Relaxed structures: TiPt2SSe5

One point defect at a time was put into TiPt2SSe5: Se vacancy (site 2 of 5); Pt vacancy (next to 6 Se). The perfect cell has 36 atoms. Its lattice was held, and the atoms relaxed.

TiPt2SSe5 (P3m1), relaxed in rVV10:
{"group": "P3m1", "cell": {"a": 3.716, "c": 16.479}, "sites": [["Pt", "1b", "1/3", "2/3", 0.6651], ["Pt", "1b", "1/3", "2/3", 0.995], ["S", "1a", 0, 0, 0.5908], ["Se", "1a", 0, 0, 0.2465], ["Se", "1a", 0, 0, 0.9118], ["Se", "1c", "2/3", "1/3", 0.0784], ["Se", "1c", "2/3", "1/3", 0.4278], ["Se", "1c", "2/3", "1/3", 0.7469], ["Ti", "1b", "1/3", "2/3", 0.3376]]}

A neutral Se vacancy (site 2 of 5) in TiPt2SSe5 (P3m1), 36-atom cell, relaxed in r2SCAN+D3(BJ):
{"group": "P3m1", "cell": {"a": 7.274, "c": 16.688}, "sites": [["Pt", "1b", "1/3", "2/3", 0.6691], ["Pt", "1b", "1/3", "2/3", 0.993], ["Pt", "3d", 0.3334, 0.1667, 0.6675], ["Pt", "3d", 0.3348, 0.1674, 0.9911], ["S", "1c", "2/3", "1/3", 0.5949], ["S", "3d", 0.1675, 0.3351, 0.5958], ["Se", "1a", 0, 0, 0.426], ["Se", "1a", 0, 0, 0.7467], ["Se", "1c", "2/3", "1/3", 0.2482], ["Se", "1c", "2/3", "1/3", 0.9121], ["Se", "3d", 0.0004, 0.5002, 0.4247], ["Se", "3d", 0.1652, 0.3303, 0.9141], ["Se", "3d", 0.1661, 0.3322, 0.2471], ["Se", "3d", 0.5004, 0.0007, 0.074], ["Se", "3d", 0.5014, 0.0027, 0.7475], ["Ti", "1b", "1/3", "2/3", 0.3378], ["Ti", "3d", 0.3319, 0.1659, 0.336]]}

A neutral Se vacancy (site 2 of 5) in TiPt2SSe5 (P3m1), 36-atom cell, relaxed in rVV10:
{"group": "P3m1", "cell": {"a": 7.432, "c": 16.479}, "sites": [["Pt", "1b", "1/3", "2/3", 0.6687], ["Pt", "1b", "1/3", "2/3", 0.9936], ["Pt", "3d", 0.3333, 0.1666, 0.6672], ["Pt", "3d", 0.335, 0.1675, 0.9913], ["S", "1c", "2/3", "1/3", 0.5925], ["S", "3d", 0.1674, 0.3348, 0.5935], ["Se", "1a", 0, 0, 0.4283], ["Se", "1a", 0, 0, 0.749], ["Se", "1c", "2/3", "1/3", 0.2465], ["Se", "1c", "2/3", "1/3", 0.9082], ["Se", "3d", 0.1651, 0.3301, 0.9122], ["Se", "3d", 0.1664, 0.3329, 0.2452], ["Se", "3d", 0.5002, 0.0004, 0.4267], ["Se", "3d", 0.5007, 0.0014, 0.0768], ["Se", "3d", 0.5015, 0.003, 0.7498], ["Ti", "1b", "1/3", "2/3", 0.3404], ["Ti", "3d", 0.33, 0.165, 0.3354]]}

A neutral Pt vacancy (next to 6 Se) in TiPt2SSe5 (P3m1), 36-atom cell, relaxed in r2SCAN+D3(BJ):
35
Lattice="7.2741 0 0 -3.637 6.2996 0 0 0 16.6881" pbc="T T T"
Se 1.359 1.127 0.876
Se -0.178 3.773 0.872
Se 3.501 4.133 1.246
Se 4.866 0.716 1.511
Se 1.776 3.127 4.14
Se 5.419 3.141 4.152
Se -0.025 6.294 4.2
Se 3.594 6.295 4.157
Ti -1.885 5.193 5.604
Ti 0.002 2.092 5.674
Ti 3.582 2.099 5.654
Ti 1.771 5.267 5.658
Se 5.429 1.042 7.112
Se 1.788 1.054 7.12
Se -0.034 4.194 7.116
Se 3.621 4.196 7.131
S 0.107 0.068 9.929
S 3.788 0.097 9.925
S -1.715 3.223 9.929
S 1.935 3.227 9.948
Pt 0.113 2.175 11.131
Pt -1.693 5.332 11.099
Pt 3.755 2.182 11.15
Pt 1.94 5.326 11.15
Se 1.923 1.116 12.453
Se 5.576 1.13 12.475
Se 0.101 4.272 12.453
Se 3.787 4.296 12.48
Se 2.101 3.319 14.948
Se -0.115 6.244 15.221
Se -0.092 0.301 15.626
Se -1.606 2.938 15.63
Pt 3.507 2.036 16.577
Pt -1.95 5.187 16.576
Pt 1.687 5.179 16.573

A neutral Pt vacancy (next to 6 Se) in TiPt2SSe5 (P3m1), 36-atom cell, relaxed in rVV10:
35
Lattice="7.4318 0 0 -3.7159 6.4362 0 0 0 16.479" pbc="T T T"
Se -0.217 3.886 0.882
Se 1.637 1.217 1.092
Se 3.613 4.302 1.248
Se 5.197 0.755 1.456
Se 1.83 3.203 4.046
Se 5.544 3.225 4.049
Se 3.728 0.019 4.056
Se 7.418 0.013 4.06
Ti -1.933 5.294 5.531
Ti 0.064 2.139 5.572
Ti 3.7 2.134 5.566
Ti 1.797 5.413 5.58
Se -0.02 4.303 7.038
Se 1.841 1.086 7.053
Se 5.551 1.074 7.052
Se 3.717 4.298 7.051
S 0.053 0.029 9.807
S 3.811 0.056 9.783
S -1.822 3.268 9.801
S 1.903 3.269 9.81
Pt 0.046 2.188 11.017
Pt 3.762 2.189 11.025
Pt -1.798 5.41 11
Pt 1.911 5.406 11.041
Se 1.897 1.103 12.358
Se 5.625 1.123 12.382
Se 0.041 4.331 12.37
Se 3.775 4.334 12.421
Se 2.112 3.272 14.773
Se 3.616 0.01 14.986
Se 7.276 0.198 15.169
Se -1.552 3.119 15.382
Pt 1.729 5.264 16.289
Pt 3.716 2.126 16.412
Pt -2.004 5.446 16.357
